Relaxed structures: LiNbO2

One point defect at a time was put into LiNbO2: O vacancy; Nb vacancy. The perfect cell has 32 atoms. Its lattice was held, and the atoms relaxed.

A neutral O vacancy in LiNbO2 (P63/mmc), 32-atom cell, relaxed in PBEsol (VASP):
{"group": "P3m1", "cell": {"a": 5.783, "c": 10.389}, "sites": [["Li", "1b", "1/3", "2/3", 0.0007], ["Li", "1b", "1/3", "2/3", 0.4993], ["Li", "3d", 0.3327, 0.1664, 0.4989], ["Li", "3d", 0.3454, 0.1727, 0.9991], ["Nb", "1a", 0, 0, 0.7506], ["Nb", "1c", "2/3", "1/3", 0.2486], ["Nb", "3d", 0.0003, 0.5001, 0.7503], ["Nb", "3d", 0.1669, 0.3337, 0.2502], ["O", "1a", 0, 0, 0.3768], ["O", "1c", "2/3", "1/3", 0.6242], ["O", "1c", "2/3", "1/3", 0.8772], ["O", "3d", 0.0012, 0.5006, 0.1228], ["O", "3d", 0.1664, 0.3329, 0.8774], ["O", "3d", 0.1667, 0.3334, 0.624], ["O", "3d", 0.5008, 0.0017, 0.377]]}

A neutral Nb vacancy in LiNbO2 (P63/mmc), 32-atom cell, spin-polarized, relaxed in PBEsol (VASP):
{"group": "P-6m2", "cell": {"a": 5.783, "c": 10.389}, "sites": [["Li", "2h", "1/3", "2/3", 0.2504], ["Li", "6n", 0.3213, 0.1607, 0.2569], ["Nb", "1e", "2/3", "1/3", 0], ["Nb", "3j", 0.1668, 0.3336, 0], ["Nb", "3k", 0.017, 0.5085, 0.5], ["O", "2g", 0, 0, 0.1273], ["O", "2i", "2/3", "1/3", 0.3786], ["O", "6n", 0.1767, 0.3534, 0.3773], ["O", "6n", 0.5001, 0.0003, 0.126]]}
